Relaxed structures: WO3

In WO3, one W atom in 8 was replaced by Nb or Ta. All runs used one cell of 32 atoms, in which the atoms and the lattice relaxed.

Nb substituting for W in WO3 (P4/ncc), 1 in 8, spin-polarized, relaxed in PBEsol:
{"group": "I4", "cell": {"a": 7.55, "c": 15.764}, "sites": [["Nb", "2a", 0, 0, 0.1449], ["O", "2a", 0, 0, 0.0005], ["O", "2a", 0, 0, 0.259], ["O", "2a", 0, 0, 0.5021], ["O", "2a", 0, 0, 0.7506], ["O", "4b", 0, 0.5, 0.2481], ["O", "4b", 0, 0.5, 0.4963], ["O", "8c", 0.0001, 0.2511, 0.3766], ["O", "8c", 0.0001, 0.2497, 0.8737], ["O", "8c", 0.0004, 0.7509, 0.6236], ["O", "8c", 0.0004, 0.744, 0.1265], ["W", "2a", 0, 0, 0.3895], ["W", "2a", 0, 0, 0.6391], ["W", "2a", 0, 0, 0.8899], ["W", "4b", 0, 0.5, 0.1078], ["W", "4b", 0, 0.5, 0.3593]]}
